Relaxed structures: AgIn2

A uniaxial stress strained AgIn2 along [11-20]. Positive strain is tensile. The atoms and the rest of the lattice relaxed, so that the only stress is the imposed one.

AgIn2 (R3m), unstable to distortion according to a learned potential, relaxed in PBE (VASP):
{"group": "R3m", "cell": {"a": 3.454, "c": 20.802}, "sites": [["Ag", "3a", 0, 0, 0.2221], ["In", "3a", 0, 0, 0.7836], ["In", "3a", 0, 0, 0.9943]]}

AgIn2 (R3m), -1.5% uniaxial strain along [11-20], relaxed in PBE (VASP):
{"group": "Cm", "cell": {"a": 6.057, "b": 3.402, "c": 7.192, "beta": 105.06}, "sites": [["Ag", "2a", 0.2792, 0.5, 0.3338], ["In", "2a", 0.0114, 0, 0.0171], ["In", "2a", 0.2094, 0, 0.6491]]}

AgIn2 (R3m), -0.75% uniaxial strain along [11-20], relaxed in PBE (VASP):
{"group": "Cm", "cell": {"a": 6.022, "b": 3.428, "c": 7.2, "beta": 105.53}, "sites": [["Ag", "2a", 0.2786, 0.5, 0.3338], ["In", "2a", 0.0087, 0, 0.0171], ["In", "2a", 0.2126, 0, 0.6491]]}

AgIn2 (R3m), +0.75% uniaxial strain along [11-20], relaxed in PBE (VASP) (doubtful: the cells may differ in a second way, such as a distortion that only some of them made, so their differences needn't come from the stated change):
{"group": "Fmm2", "cell": {"a": 3.48, "b": 13.972, "c": 5.898}, "sites": [["Ag", "4a", 0, 0, 0.7822], ["In", "8c", 0, 0.1569, 0.1089]]}

AgIn2 (R3m), +1.5% uniaxial strain along [11-20], relaxed in PBE (VASP) (doubtful: the cells may differ in a second way, such as a distortion that only some of them made, so their differences needn't come from the stated change):
{"group": "Cm", "cell": {"a": 5.871, "b": 3.506, "c": 7.574, "beta": 112.8}, "sites": [["Ag", "2a", 0.0524, 0.5, 0.3333], ["In", "2a", 0.0669, 0, 0.0195], ["In", "2a", 0.3807, 0, 0.6472]]}

AgIn2 (R3m), +1.5% uniaxial strain along [11-20], other dimensions held, relaxed in PBE (VASP):
{"group": "Cm", "cell": {"a": 5.983, "b": 3.506, "c": 7.216, "beta": 106.04}, "sites": [["Ag", "2a", 0.2235, 0, 0.6662], ["In", "2a", 0.2823, 0.5, 0.3514], ["In", "2a", 0.4942, 0.5, 0.9824]]}
